Crystal record: Hf2Ta3NbN6 (P-6m2)

The starting structure is that of HfN (P6_3/mmc), with 1/2 of the Hf replaced by Ta and 1/6 of the Hf replaced by Nb in one ordered arrangement.

Method
The DFT code relaxed the cell in PBEsol, with the DFT code's soft PAW datasets, plane waves to 420 eV, Gaussian smearing of 0.1 eV. A copy was also relaxed with the machine-learned potential SevenNet-l3i5.

Computing times, on virtual CPUs of a shared Intel Xeon (Granite Rapids) server
Method | k-points | One run
PBEsol | 12×12×2 | 1.7 min on 1 CPU
r2SCAN | 12×12×2 | 86 s on 1 CPU
SevenNet-l3i5 | n/a | under 1 s on 1 CPU
One run is the wall time to compute the 12-atom cell from scratch, at fixed geometry with those k-points, plus any analysis of its bands, orbitals and charges, which differs between methods.

The density of states is a broadened average over interpolated bands, and can be 20% or more from the value at the Fermi level itself.

Structure
The crystal is hexagonal (P-6m2). Its primitive cell in POSCAR format:
Hf2Ta3NbN6
1.0
2.9923 0 0
-1.4961 2.5914 0
0 0 16.597
N Nb Hf Ta
6 1 2 3
Direct
0 0 0.9173
0 0 0.0827
0 0 0.2462
0 0 0.419
0 0 0.581
0 0 0.7538
0.6667 0.3333 0.5
0.3333 0.6667 0.3334
0.3333 0.6667 0.6666
0.6667 0.3333 0.1667
0.3333 0.6667 0
0.6667 0.3333 0.8333

Properties
Formation energy (eV/atom): PBEsol gives −1.442, SevenNet-l3i5 gives −1.339
Volume per atom (Å³): PBEsol gives 10.72, SevenNet-l3i5 gives 11.12
Bulk modulus (GPa): SevenNet-l3i5 gives 295
Density of states within 0.4 eV of E_F (states/eV per atom): PBEsol gives 0.26

It has no band gap in PBEsol, and the states at the Fermi level are mainly Hf d and Ta d.

Stability
At 0 K, SevenNet-l3i5 finds no imaginary vibration in a supercell of 48 atoms.